Relaxed structures: Mg3Y4Ga

In Mg3Y4Ga, every Y atom was replaced by Nd, Gd or Lu. Each began in the structure of Mg3Y4Ga, and the atoms and the lattice relaxed within its symmetry.

Mg3Y4Ga (P4/mmm), relaxed in r2SCAN-L (VASP):
{"group": "P4/mmm", "cell": {"a": 3.708, "c": 15.016}, "sites": [["Ga", "1d", 0.5, 0.5, 0.5], ["Mg", "1c", 0.5, 0.5, 0], ["Mg", "2h", 0.5, 0.5, 0.2565], ["Y", "2g", 0, 0, 0.1297], ["Y", "2g", 0, 0, 0.3866]]}

Mg3Lu4Ga (P4/mmm), relaxed in PBEsol (VASP):
{"group": "P4/mmm", "cell": {"a": 3.591, "c": 14.655}, "sites": [["Ga", "1d", 0.5, 0.5, 0.5], ["Lu", "2g", 0, 0, 0.1298], ["Lu", "2g", 0, 0, 0.3882], ["Mg", "1c", 0.5, 0.5, 0], ["Mg", "2h", 0.5, 0.5, 0.2577]]}

Mg3Lu4Ga (P4/mmm), relaxed in r2SCAN-L (VASP):
{"group": "P4/mmm", "cell": {"a": 3.633, "c": 14.598}, "sites": [["Ga", "1d", 0.5, 0.5, 0.5], ["Lu", "2g", 0, 0, 0.1299], ["Lu", "2g", 0, 0, 0.3868], ["Mg", "1c", 0.5, 0.5, 0], ["Mg", "2h", 0.5, 0.5, 0.2566]]}

Mg3Lu4Ga (P4/mmm), held on the lattice of Mg3Y4Ga, relaxed in r2SCAN (VASP):
{"group": "P4/mmm", "cell": {"a": 3.729, "c": 15.116}, "sites": [["Ga", "1d", 0.5, 0.5, 0.5], ["Lu", "2g", 0, 0, 0.1296], ["Lu", "2g", 0, 0, 0.3891], ["Mg", "1c", 0.5, 0.5, 0], ["Mg", "2h", 0.5, 0.5, 0.2577]]}

Mg3Lu4Ga (P4/mmm), held on the lattice of Mg3Y4Ga, relaxed in PBEsol (VASP):
{"group": "P4/mmm", "cell": {"a": 3.656, "c": 15.121}, "sites": [["Ga", "1d", 0.5, 0.5, 0.5], ["Lu", "2g", 0, 0, 0.1306], ["Lu", "2g", 0, 0, 0.3903], ["Mg", "1c", 0.5, 0.5, 0], ["Mg", "2h", 0.5, 0.5, 0.2589]]}

Mg3Lu4Ga (P4/mmm), held on the lattice of Mg3Y4Ga, relaxed in r2SCAN-L (VASP):
{"group": "P4/mmm", "cell": {"a": 3.708, "c": 15.016}, "sites": [["Ga", "1d", 0.5, 0.5, 0.5], ["Lu", "2g", 0, 0, 0.13], ["Lu", "2g", 0, 0, 0.3882], ["Mg", "1c", 0.5, 0.5, 0], ["Mg", "2h", 0.5, 0.5, 0.258]]}
